Crystal record: Sn4SSeTe6 (Pm)

This crystal was derived from Mo4SSeTe6 (Pm; itself made from MoTe2 by substitution) by replacing Mo by Sn.

The geometry is from rev-vdW-DF2 (VASP, 450 eV cutoff) under symmetry constraints. Single-point runs followed with r2SCAN+rVV10 (VASP).

Computing times, on virtual CPUs of a shared server
Method | k-points | One run
rev-vdW-DF2 (VASP) | 5×9×2 | 2.9 min on 6 CPUs
r2SCAN+rVV10 (VASP) | 5×9×2 | 12 min on 2 CPUs
HSEsol (VASP) | 3×5×1 | 4.4 min on 4 CPUs
One run is the wall time to compute the 12-atom cell from scratch, at fixed geometry with those k-points, plus any analysis of its bands, orbitals and charges, which differs between methods.

An atom moved by 0.9 Å as the cell relaxed, so its bonds may not be those that it was built with. The cell's proportions changed by 93% as it relaxed. The density of states is a broadened average over interpolated bands, and can be 20% or more from the value at the Fermi level itself. The formation energy's elemental references include the S8 molecule.

The crystal is monoclinic (Pm). Its primitive cell in extended XYZ format, in Å:
12
Lattice="0 -1.921 7.0215 -4.1886 0 0 0 -13.2571 4.4316" pbc="T T T"
S 0 -3.043 5.539
Se -2.094 -9.569 7.82
Sn 0 -3.689 3.03
Sn -2.094 -10.324 5.201
Sn -2.094 -4.714 6.301
Sn 0 -11.427 8.532
Te 0 -8.255 4.385
Te -2.094 -1.585 2.162
Te -2.094 -5.765 3.53
Te 0 -12.441 5.72
Te 0 -6.785 7.131
Te -2.094 -13.472 9.369

Property | rev-vdW-DF2 | r2SCAN+rVV10
Formation energy (eV/atom) | −0.173 | n/a
Volume per atom (Å³) | 29.52 | n/a
Density of states within 0.4 eV of E_F (states/eV per atom) | 0.56 | 0.48

It has no band gap in rev-vdW-DF2.